Crystal record: ZnSiTe3 (R3c)

ZnSiTe3 was built from ZnSiS3 (R3c; itself made from Al2O3 by substitution) by replacing S by Te.

The geometry is from PBE (VASP, 450 eV cutoff) under symmetry constraints. Values from the machine-learned potential MACE-MPA-0 follow a separate relaxation.

Computing times, on virtual CPUs of a shared server
Method | k-points | One run
PBE (VASP) | 7×7×7 | 4.9 min on 1 CPU
MACE-MPA-0 | n/a | under 1 s on 1 CPU
One run is the wall time to compute the 10-atom cell from scratch, at fixed geometry with those k-points, plus any analysis of its bands, orbitals and charges, which differs between methods.

A machine-learned potential finds that this structure, once disturbed, distorts and gains at least 178 meV per atom. The density of states is a broadened average over interpolated bands, and can be 20% or more from the value at the Fermi level itself. The orbitals' densities at the program's own Fermi level add up to more than the PBE density of states. Two such values in three are over 10% too low, and some by half.

Formation energy (eV/atom): PBE gives 0.040, MACE-MPA-0 gives 0.002
Volume per atom (Å³): PBE gives 27.05, MACE-MPA-0 gives 26.96
Density of states at E_F (states/eV per atom): PBE gives 0.34
Highest phonon at Γ (cm⁻¹): MACE-MPA-0 gives 257

It has no band gap in PBE, and the states at the Fermi level are mainly Te p.

At 0 K, local-orbital WC in the program SIESTA finds no imaginary vibration at the zone centre, though MACE-MPA-0 finds it unstable against strain. In PBE it is unstable against its elements.

Trigonal, R3c (No. 161, hexagonal axes), with a = 7.012 Å, c = 19.056 Å
Si 6a (0, 0, 0.1474)
Te 18b (0.0110, 0.3075, 0.2504)
Zn 6a (0, 0, 0.3515)